Relaxed structures: HfCo2

In HfCo2, one Co atom in 16 was replaced by Fe, Ni or Mo. All runs used one cell of 24 atoms, in which the atoms and the lattice relaxed.

Ni substituting for Co in HfCo2 (Fd-3m), 1 in 16, spin-polarized, relaxed in PBEsol (VASP):
{"group": "R-3m", "cell": {"a": 9.575, "c": 11.703}, "sites": [["Co", "9d", 0, 0.5, 0.5], ["Co", "18f", 0, 0.25, 0], ["Co", "18h", 0.0834, 0.1668, 0.6678], ["Hf", "6c", 0, 0, 0.1246], ["Hf", "18h", 0.0003, 0.5002, 0.875], ["Ni", "3b", 0, 0, 0.5]]}

Mo substituting for Co in HfCo2 (Fd-3m), 1 in 16, relaxed in PBEsol (VASP):
{"group": "R-3m", "cell": {"a": 9.662, "c": 11.728}, "sites": [["Co", "9d", 0, 0.5, 0.5], ["Co", "18f", 0, 0.2489, 0], ["Co", "18h", 0.0856, 0.1712, 0.666], ["Hf", "6c", 0, 0, 0.124], ["Hf", "18h", 0.0093, 0.5047, 0.8745], ["Mo", "3b", 0, 0, 0.5]]}
